Magnetic moments of CsCoZn3F9 (P-6c2)

The starting structure is that of RbBe3ZnF9 (P-6c2), with Zn replaced by Co, Be replaced by Zn, and Rb replaced by Cs.

Method
VASP relaxed the atoms and the lattice in PBE+U, with PBE PAW potentials (F, Co, Zn, Cs_sv), a 520 eV cutoff, Gaussian smearing of 0.05 eV, U = 3.32 eV on Co d and 4×4×2 k-points along the computed cell's own vectors. r2SCAN was run once at that geometry, with no U, from the same starting spins. The spins are collinear and spin–orbit coupling is left out, so no moment has an orbital part. An atom's moment is the part within a sphere round it, so the atoms' moments needn't add up to the cell's. In a test, such moments on V to Ni lay typically 0.2 to 0.4 μB from measured ordered moments. In a test, a search of spin orders like the one below ended with antiparallel spins for three in four known antiferromagnets, and with parallel ones for seven in eight ferromagnets.

Computing times, on virtual CPUs of a shared Intel Xeon server
Method | k-points | Work | Runs | Total CPU time
PBE+U (VASP) | 4×4×2 | 1 cell of 28 atoms, relaxed | 3 | 2.4 h
r2SCAN (VASP) | 4×4×2 | 1 cell of 28 atoms, fixed geometry | 1 | 2.2 h
A total includes any relaxation, mostly from another method's geometry, and further runs for band edges, spin states, other properties or references, whose cells and meshes can differ.

The PBE+U formation energy is against the pure elements, each relaxed by the same method but with no U on Co. It includes the fitted corrections of Wang et al. (2021) that the Materials Project uses: −0.462 eV for each F and −1.638 eV for each Co. In a test on known compounds, such values lay typically 0.05 eV per atom from measured enthalpies, and over 0.18 in one case of ten. It doesn't show whether the crystal is stable against other compounds.

Structure
The crystal is hexagonal, P-6c2 (No. 188), with a = 7.528 Å, c = 11.135 Å. These and the sites are of the conventional cell, and the computed one has 28 atoms.

Element | Site | Position | Spin moment in PBE+U (μB) | Spin moment in r2SCAN (μB)
F | 12l | 0.4354, 0.1182, 0.1063 | 0.02 | 0.03
F | 6k | 0.2517, 0.3952, 1/4 | 0.00 | 0.00
Co | 2e | 2/3, 1/3, 0 | 2.80 | 2.77
Zn | 6k | 0.0225, 0.4538, 1/4 | 0.00 | 0.00
Cs | 2a | 0, 0, 0 | 0.00 | 0.00

Results
Property | Method and value
Net spin moment of the 28-atom cell | PBE+U gives 6.00 μB, r2SCAN gives 6.00 μB
Formation energy | PBE+U gives −2.595 eV/atom
Volume | PBE+U gives 19.52 Å³ per atom

In PBE+U the state given has parallel spins, and a gap at the computed k-points. Its spins started with sizes of 4 μB on Co. The crystal was first relaxed from a start with parallel spins, and one other pattern of signs was then tried at that geometry. The first state is the one given. The other had antiparallel spins that cancel, and lay 892 meV per atom of Co above it. An order that wasn't tried may lie lower. The relaxation kept the symmetry of the atoms and their starting spins. Any distortions of under 0.02 Å were then averaged out.